Computed properties of KCuO (Cmcm)

KCuO was built from KCuS (Cmcm) by replacing S by O.

The geometry is from r2SCAN (our DFT code, 500 eV cutoff) under symmetry constraints. Values from the hybrid HSE06 (VASP), PBEsol (our DFT code) and the machine-learned potential SevenNet-l3i5 follow a separate relaxation.

Computing times, on virtual CPUs of a shared AMD EPYC server
Method | k-points | One run
r2SCAN (our DFT code) | 6×6×6 | 34 s on 1 CPU
PBEsol (our DFT code) | 6×6×6 | 27 s on 1 CPU
r2SCAN+D3(BJ)-ATM (our DFT code) | 6×6×6 | 26 s on 1 CPU
HSE06 (VASP) | 3×3×3 | not given
HSE03 (our DFT code) | 3×3×3 | 31 s on 1 CPU
SevenNet-l3i5 | n/a | under 1 s on 1 CPU
One run is the wall time to compute the 6-atom cell from scratch, at fixed geometry with those k-points, plus any analysis of its bands, orbitals and charges, which differs between methods. Semilocal runs correct the energies, forces and stresses of HSE06 (VASP) and HSE03 (our DFT code) for a coarse k-mesh, and a single run's time leaves them out.

The HSE06 k-mesh is coarse, which can put its gap about 0.05 eV off.

The crystal is orthorhombic (Cmcm). Its primitive cell in POSCAR format:
KCuO
1.0
2.6088 -5.007 0
2.6088 5.007 0
0 0 4.8811
O K Cu
2 2 2
Direct
0.1346 0.8654 0.25
0.8654 0.1346 0.75
0.6994 0.3006 0.25
0.3006 0.6994 0.75
0 0 0
0 0 0.5

K has 4 O at 2.69 to 2.95 Å.

Band gap (eV): r2SCAN gives 1.34, HSE06 gives 2.61, PBEsol gives 1.18
Formation energy (eV/atom): r2SCAN gives −1.071, HSE06 gives −1.025, PBEsol gives −0.966, SevenNet-l3i5 gives −0.995
Volume per atom (Å³): r2SCAN gives 21.25, HSE06 gives 22.06, PBEsol gives 21.04, SevenNet-l3i5 gives 22.01
Mean static permittivity: r2SCAN gives 10.2
Bulk modulus (GPa): PBEsol gives 29, SevenNet-l3i5 gives 27
Harmonic-mean electron mass (m_e): r2SCAN gives 1.074
Mean electronic permittivity: r2SCAN gives 3.63
Shear modulus (GPa): PBEsol gives 10, SevenNet-l3i5 gives 9
Debye temperature from elasticity (K): PBEsol gives 217, SevenNet-l3i5 gives 206
Highest TO phonon at Γ (cm⁻¹): r2SCAN gives 628, PBEsol gives 623, SevenNet-l3i5 gives 607

In r2SCAN the valence edge is mainly Cu d. N12 in the program VASP disagrees on the harmonic-mean electron mass, giving 1.516 m_e. The cohesive energies that follow leave out zero-point motion and spin-orbit coupling. Auxiliary-field quantum Monte Carlo (AFQMC, in our DFT code with VASP) gives a cohesive energy of 3.48 ± 0.10 eV/atom at the r2SCAN geometry, while PBEsol gives 3.76, r2SCAN gives 3.59, Hartree-Fock gives 1.62 and the RPA on Hartree-Fock's orbitals gives 3.03.

At 0 K, r2SCAN finds no imaginary vibration at the zone centre.